Cubic Hf2PdAg from first principles

Hf2PdAg was derived from Sc2PdAg (Fm-3m) by replacing Sc by Hf.

Method
The geometry is from r2SCAN (our DFT code, 500 eV cutoff) under symmetry constraints. Values from the hybrid HSE06 (our DFT code), PBEsol (our DFT code) and the machine-learned potential MACE-MPA-0 follow a separate relaxation.

Computing times, on virtual CPUs of a shared AMD EPYC server
Method | k-points | One run
r2SCAN (our DFT code) | 10×10×10 | 30 s on 1 CPU
r2SCAN (VASP) | 10×10×10 | not given
PBEsol (our DFT code) | 10×10×10 | 23 s on 1 CPU
r2SCAN+rVV10 (our DFT code) | 10×10×10 | 20 s on 1 CPU
HSEsol (our DFT code) | 8×8×8 | 43 s on 6 CPUs
HSE06 (our DFT code) | 8×8×8 | 50 s on 6 CPUs
MACE-MPA-0 | n/a | under 1 s on 1 CPU
One run is the wall time to compute the 4-atom cell from scratch, at fixed geometry with those k-points, plus any analysis of its bands, orbitals and charges, which differs between methods.

A machine-learned potential finds that this structure, once disturbed, distorts and gains at least 14 meV per atom. The Fermi velocity is from interpolated bands, which at times puts it 10 to 20% too low. HSE06 tends to make a metal's bands too wide and its moments too large, so a GGA is often nearer to measurement. The density of states is a broadened average over interpolated bands, and can be 20% or more from the value at the Fermi level itself.

Structure
{"space_group": "Fm-3m (No. 225)", "abc_angstrom": [6.699, 6.699, 6.699], "angles": [90, 90, 90], "sites": [["Hf", "8c", 0.25, 0.25, 0.25], ["Pd", "4a", 0, 0, 0], ["Ag", "4b", 0, 0, 0.5]]}

Properties
Formation energy (eV/atom): r2SCAN gives −0.215, HSE06 gives −0.237, PBEsol gives −0.262, MACE-MPA-0 gives −0.256
Volume per atom (Å³): r2SCAN gives 18.79, HSE06 gives 19.05, PBEsol gives 18.35, MACE-MPA-0 gives 19.19
Bulk modulus (GPa): MACE-MPA-0 gives 121
Density of states at E_F (states/eV per atom): r2SCAN gives 1.06, HSE06 gives 0.91, PBEsol gives 1.07
Highest phonon at Γ (cm⁻¹): r2SCAN gives 129, HSE06 gives 126, PBEsol gives 132, MACE-MPA-0 gives 113
Mean Fermi velocity (10⁵ m/s): r2SCAN gives 3.9, HSE06 gives 4.4, PBEsol gives 3.9

It has no band gap in r2SCAN. It has none in HSEsol or HSE06 either.

Stability
At 0 K, r2SCAN finds no imaginary vibration at the zone centre, though MACE-MPA-0 finds it unstable, with imaginary vibration at the zone centre (down to 35i cm⁻¹).